Relaxed structures: Ba3ZrTi2O9

In Ba3ZrTi2O9, every Zr atom was replaced by Sn or Hf. Each began in the structure of Ba3ZrTi2O9, and the atoms and the lattice relaxed within its symmetry.

Ba3SnTi2O9 (P4/mmm), unstable to distortion according to a learned potential, relaxed in r2SCAN (VASP):
{"group": "P4/mmm", "cell": {"a": 4.05, "c": 12.109}, "sites": [["Ba", "1c", 0.5, 0.5, 0], ["Ba", "2h", 0.5, 0.5, 0.3268], ["O", "1a", 0, 0, 0], ["O", "2e", 0, 0.5, 0.5], ["O", "2g", 0, 0, 0.3258], ["O", "4i", 0, 0.5, 0.1636], ["Sn", "1b", 0, 0, 0.5], ["Ti", "2g", 0, 0, 0.1638]]}

Ba3SnTi2O9 (P4/mmm), unstable to distortion according to a learned potential, relaxed in PBEsol (VASP):
{"group": "P4/mmm", "cell": {"a": 4.029, "c": 12.046}, "sites": [["Ba", "1c", 0.5, 0.5, 0], ["Ba", "2h", 0.5, 0.5, 0.3261], ["O", "1a", 0, 0, 0], ["O", "2e", 0, 0.5, 0.5], ["O", "2g", 0, 0, 0.3251], ["O", "4i", 0, 0.5, 0.1632], ["Sn", "1b", 0, 0, 0.5], ["Ti", "2g", 0, 0, 0.1635]]}
